Y3CoAl3Sn2 (P-62m)

The starting structure is a calculated one from the Alexandria database (agm002195672).

r2SCAN: meta-GGA DFT (our DFT code), gave the structure
HSE06: hybrid DFT (our DFT code), at the r2SCAN geometry
PBEsol: plane-wave DFT (our DFT code), relaxed for itself
MACE-MPA-0: machine-learned potential, relaxed for itself

Computing times, on virtual CPUs of a shared AMD EPYC server
Method | k-points | One run
r2SCAN (our DFT code) | 6×6×8 | 71 s on 1 CPU
r2SCAN (GPAW) | 6×6×8 | not given
PBEsol (our DFT code) | 6×6×8 | 44 s on 1 CPU
r2SCAN+rVV10 (our DFT code) | 6×6×8 | 49 s on 1 CPU
rMS-RPBEl (VASP) | 6×6×8 | not given
HSE06 (our DFT code) | 6×6×8 | 93 s on 8 CPUs
MACE-MPA-0 | n/a | under 1 s on 1 CPU
PBEsol+DMFT (w2dynamics) | 8×6×6 | not given
One run is the wall time to compute the 9-atom cell from scratch, at fixed geometry with those k-points, plus any analysis of its bands, orbitals and charges, which differs between methods. DMFT's k-points and times are for primitive cells, which can have fewer atoms, and one run covers its bands and all the iterations of its loop.

The properties listed below are for a state with no moment on Co. HSE06 tends to make a metal's bands too wide and its moments too large, so a GGA is often nearer to measurement. The density of states is a broadened average over interpolated bands, and can be 20% or more from the value at the Fermi level itself.

Property | r2SCAN | HSE06 | PBEsol | MACE-MPA-0
Formation energy (eV/atom) | −0.663 | n/a | −0.671 | −0.612
Volume per atom (Å³) | 21.34 | n/a | 20.77 | 21.50
Bulk modulus (GPa) | n/a | n/a | 85 | 79
Density of states at E_F (states/eV per atom) | 0.33 | 0.22 | 0.33 | n/a
Shear modulus (GPa) | n/a | n/a | 61 | 48
Debye temperature from elasticity (K) | n/a | n/a | 390 | 351
Highest phonon at Γ (cm⁻¹) | n/a | n/a | 340 | 318

It has no band gap in r2SCAN, and the states at the Fermi level are mainly Y d and Co d. It has none in HSE06 either. Dynamical mean-field theory (PBEsol+DMFT in w2dynamics; U = 7.3 eV and J = 0.88 eV on Co d) describes the paramagnet at 600 K. Such results depend on U and J. The paramagnet is a Fermi liquid. It has a mass enhancement of 1.1 and no large unscreened d moment.

At 0 K, PBEsol finds no imaginary vibration at the zone centre.

The crystal is hexagonal (P-62m). Its primitive cell in extended XYZ format, in Å:
9
Lattice="7.2084 0 0 -3.6042 6.2427 0 0 0 4.2687" pbc="T T T"
Al 5.65 0 2.134
Al 0.779 1.35 2.134
Al -2.825 4.893 2.134
Co 0 0 0
Y 2.764 0 0
Y 2.222 3.849 0
Y -1.382 2.394 0
Sn 0 4.162 2.134
Sn 3.604 2.081 2.134